Relaxed structures: InGaBiI

In InGaBiI, every In atom was replaced by Na, Cu or Tl. Each began in the structure of InGaBiI, and the atoms and the lattice relaxed within its symmetry.

NaGaBiI (P63mc), held on the lattice of InGaBiI, relaxed in PBE (GPAW):
{"group": "P6_3mc", "cell": {"a": 5.166, "c": 13.04}, "sites": [["Bi", "2b", "1/3", "2/3", 0.6202], ["Ga", "2b", "1/3", "2/3", 0.4158], ["I", "2b", "1/3", "2/3", 0.8568], ["Na", "2b", "1/3", "2/3", 0.1072]]}
